Hexagonal SrMgNI from first principles

SrMgNI was built from SrCaNI (P63mc) by replacing Ca by Mg.

The geometry is from r2SCAN (VASP, 520 eV cutoff) under symmetry constraints. Single-point runs followed with the hybrid HSE06 (Quantum ESPRESSO). Values from PBEsol (VASP) follow a separate relaxation.

Computing times, on virtual CPUs of a shared Intel Xeon server
Method | k-points | One run
r2SCAN (VASP) | 8×8×2 | not given
PBEsol (VASP) | 8×8×2 | not given
HSE06 (Quantum ESPRESSO) | 4×4×1 | 5.3 min on 16 CPUs
One run is the wall time to compute the 8-atom cell from scratch, at fixed geometry with those k-points, plus any analysis of its bands, orbitals and charges, which differs between methods.

Spin-orbit coupling is left out of the properties listed below, though the crystal holds I. The formation energy's elemental references include the I2 molecule.

Method | Band gap (eV) | Formation energy (eV/atom) | Volume per atom (Å³) | Mean static permittivity
r2SCAN | 2.18 | −1.057 | 21.97 | n/a
HSE06 | 2.61 | n/a | n/a | n/a
PBEsol | 1.59 | −0.990 | 21.37 | 15.4

In r2SCAN the gap is direct; the valence edge is mainly I p and N p; the conduction edge is mainly N s, Mg s and Sr s. TASK in the program GPAW has no result, as it didn't converge within the allowed steps.

At 0 K, r2SCAN finds no imaginary vibration at the zone centre.

The crystal is hexagonal (P63mc). Its primitive cell in JSON:
{"lattice_angstrom": [[3.7551, 0.0, 0.0], [-1.8776, 3.252, 0.0], [0.0, 0.0, 14.3912]], "species": ["N", "N", "Mg", "Mg", "Sr", "Sr", "I", "I"], "fractional": [[0.0, 0.0, 0.4014], [0.0, 0.0, 0.9014], [0.3333, 0.6667, 0.3387], [0.6667, 0.3333, 0.8387], [0.3333, 0.6667, 0.9984], [0.6667, 0.3333, 0.4984], [0.3333, 0.6667, 0.6779], [0.6667, 0.3333, 0.1779]]}